Trigonal LiCdP from first principles

LiCdP was derived from LiBeP (R-3m) by replacing Be by Cd.

Method
r2SCAN: meta-GGA DFT (VASP), gave the structure
HSE06: hybrid DFT (Quantum ESPRESSO), at the r2SCAN geometry

Computing times, on virtual CPUs of a shared AMD EPYC server
Method | k-points | One run
r2SCAN (VASP) | 8×8×8 | not given
SCAN (GPAW) | 8×8×8 | 4.3 min on 8 CPUs
TASK (GPAW) | 8×8×8 | 7.7 min on 2 CPUs
HSE12s (VASP) | 4×4×4 | not given
HSE06 (Quantum ESPRESSO) | 4×4×4 | not given
One run is the wall time to compute the 6-atom cell from scratch, at fixed geometry with those k-points, plus any analysis of its bands, orbitals and charges, which differs between methods.

The formation energy's elemental references include orthorhombic P. For the thermal conductivity, force constants were fitted to randomly displaced supercells, with k-meshes of their own, for the phonons' Boltzmann equation with three-phonon, four-phonon and isotope scattering. The crystal is perfect, ordered and at its 0 K volume, and conduction and scattering by electrons are left out. With r2SCAN or PBEsol, half of about 90 measured crystals came within a fifth and nine in ten within a factor of 2, not counting the softest and most anharmonic, for which no value is given. Heat that tunnels between modes is added, by Wigner's formula. Where no program gave Born charges under r2SCAN, PBEsol's were used, which in eleven tests changed a value by up to 4%. A learned potential lacks long-range dipole forces, and is typically 10 to 25% from DFT.

Properties
Property | Method and value
Band gap (eV) | r2SCAN gives 1.39, HSE06 gives 1.57
Formation energy (eV/atom) | r2SCAN gives −0.527
Volume per atom (Å³) | r2SCAN gives 19.11
Mean lattice thermal conductivity at 300 K (W/(m K)) | r2SCAN gives 2.94

In r2SCAN the gap is direct; the valence edge is mainly P p; the conduction edge is mainly P s and Cd s. All-electron LDA in the program Elk disagrees on the band gap, giving 0.74 eV. The machine-learned potential PET-OMAD-S+D3(BJ) disagrees on the mean lattice thermal conductivity at 300 K, giving 3.96 W/(m K).

Experiment
A sample of this composition has been made, with a cell that fits F-43m (quoted by Kandpal et al., 2005).

Stability
At 0 K, PBEsol in the program Quantum ESPRESSO finds no imaginary vibration at the zone centre.

Structure
data_LiCdP
_symmetry_space_group_name_H-M 'R-3m'
_symmetry_Int_Tables_number 166
_cell_length_a 4.323
_cell_length_b 4.323
_cell_length_c 21.251
_cell_angle_alpha 90
_cell_angle_beta 90
_cell_angle_gamma 120
loop_
_atom_site_label
_atom_site_fract_x
_atom_site_fract_y
_atom_site_fract_z
Li1 0 0 0.1271
Cd1 0 0 0.3801
P1 0 0 0.2475